Relaxed structures: InCu7O4

In InCu7O4, every Cu atom was replaced by Li, Ag or Au. Each began in the structure of InCu7O4, and the atoms and the lattice relaxed within its symmetry.

InLi7O4 (C2/m), unstable to distortion according to a learned potential, relaxed in PBEsol (VASP):
{"group": "C2/m", "cell": {"a": 7.102, "b": 5.9, "c": 7.208, "beta": 93.56}, "sites": [["In", "2c", 0, 0, 0.5], ["Li", "2a", 0, 0, 0], ["Li", "2b", 0, 0.5, 0], ["Li", "2d", 0, 0.5, 0.5], ["Li", "8j", 0.2485, 0.2793, 0.1765], ["O", "4i", 0.1792, 0.5, 0.3384], ["O", "4i", 0.2455, 0, 0.0487]]}

InAg7O4 (C2/m), unstable to distortion according to a learned potential, relaxed in PBEsol (VASP):
{"group": "C2/m", "cell": {"a": 7.278, "b": 6.254, "c": 9.594, "beta": 103.89}, "sites": [["Ag", "2a", 0, 0, 0], ["Ag", "2b", 0, 0.5, 0], ["Ag", "2d", 0, 0.5, 0.5], ["Ag", "8j", 0.2408, 0.2551, 0.7627], ["In", "2c", 0, 0, 0.5], ["O", "4i", 0.2175, 0, 0.8938], ["O", "4i", 0.2285, 0, 0.3734]]}

InAu7O4 (C2/m), relaxed in PBEsol (VASP):
{"group": "C2/m", "cell": {"a": 6.998, "b": 6.381, "c": 9.863, "beta": 101.1}, "sites": [["Au", "2a", 0, 0, 0], ["Au", "2b", 0, 0.5, 0], ["Au", "2d", 0, 0.5, 0.5], ["Au", "8j", 0.2326, 0.2534, 0.7647], ["In", "2c", 0, 0, 0.5], ["O", "4i", 0.2221, 0, 0.8891], ["O", "4i", 0.2485, 0, 0.3598]]}
